Relaxed structures: NiAl5

Biaxial strain was applied to NiAl5 in the (001) plane. Positive strain is tensile. Indices refer to the conventional cell of the ordered crystal (C2/m). On the cubic axes of the simpler crystal in which Al and Ni aren't told apart, (001) is of the type {111}. The atoms and the rest of the lattice relaxed, so that the only stress is the imposed one.

NiAl5 (C2/m), +1.5% biaxial strain in the (001) plane, relaxed in r2SCAN (VASP):
{"group": "C2/m", "cell": {"a": 4.774, "b": 8.416, "c": 4.692, "beta": 110.14}, "sites": [["Al", "2a", 0, 0, 0], ["Al", "4g", 0, 0.3408, 0], ["Al", "4h", 0, 0.1671, 0.5], ["Ni", "2d", 0, 0.5, 0.5]]}

NiAl5 (C2/m), +1.5% biaxial strain in the (001) plane, relaxed in PBEsol (VASP):
{"group": "C2/m", "cell": {"a": 4.785, "b": 8.447, "c": 4.703, "beta": 110.16}, "sites": [["Al", "2a", 0, 0, 0], ["Al", "4g", 0, 0.3414, 0], ["Al", "4h", 0, 0.1672, 0.5], ["Ni", "2d", 0, 0.5, 0.5]]}

NiAl5 (C2/m), +3% biaxial strain in the (001) plane, relaxed in r2SCAN (VASP):
{"group": "C2/m", "cell": {"a": 4.844, "b": 8.54, "c": 4.636, "beta": 110.51}, "sites": [["Al", "2a", 0, 0, 0], ["Al", "4g", 0, 0.3424, 0], ["Al", "4h", 0, 0.1678, 0.5], ["Ni", "2d", 0, 0.5, 0.5]]}

NiAl5 (C2/m), +3% biaxial strain in the (001) plane, relaxed in PBEsol (VASP):
{"group": "C2/m", "cell": {"a": 4.856, "b": 8.572, "c": 4.638, "beta": 110.51}, "sites": [["Al", "2a", 0, 0, 0], ["Al", "4g", 0, 0.3432, 0], ["Al", "4h", 0, 0.1681, 0.5], ["Ni", "2d", 0, 0.5, 0.5]]}

NiAl5 (C2/m), +4.5% biaxial strain in the (001) plane, relaxed in r2SCAN (VASP):
{"group": "C2/m", "cell": {"a": 4.915, "b": 8.665, "c": 4.582, "beta": 110.83}, "sites": [["Al", "2a", 0, 0, 0], ["Al", "4g", 0, 0.3444, 0], ["Al", "4h", 0, 0.1688, 0.5], ["Ni", "2d", 0, 0.5, 0.5]]}

NiAl5 (C2/m), +4.5% biaxial strain in the (001) plane, relaxed in PBEsol (VASP):
{"group": "C2/m", "cell": {"a": 4.927, "b": 8.696, "c": 4.577, "beta": 110.82}, "sites": [["Al", "2a", 0, 0, 0], ["Al", "4g", 0, 0.3452, 0], ["Al", "4h", 0, 0.1693, 0.5], ["Ni", "2d", 0, 0.5, 0.5]]}

NiAl5 (C2/m), +4.5% biaxial strain in the (001) plane, other dimensions held, relaxed in r2SCAN (VASP):
{"group": "C2/m", "cell": {"a": 4.915, "b": 8.665, "c": 4.756, "beta": 110.54}, "sites": [["Al", "2a", 0, 0, 0], ["Al", "4g", 0, 0.3426, 0], ["Al", "4h", 0, 0.1678, 0.5], ["Ni", "2d", 0, 0.5, 0.5]]}

NiAl5 (C2/m), +4.5% biaxial strain in the (001) plane, other dimensions held, relaxed in PBEsol (VASP):
{"group": "C2/m", "cell": {"a": 4.927, "b": 8.696, "c": 4.771, "beta": 110.55}, "sites": [["Al", "2a", 0, 0, 0], ["Al", "4g", 0, 0.3433, 0], ["Al", "4h", 0, 0.168, 0.5], ["Ni", "2d", 0, 0.5, 0.5]]}
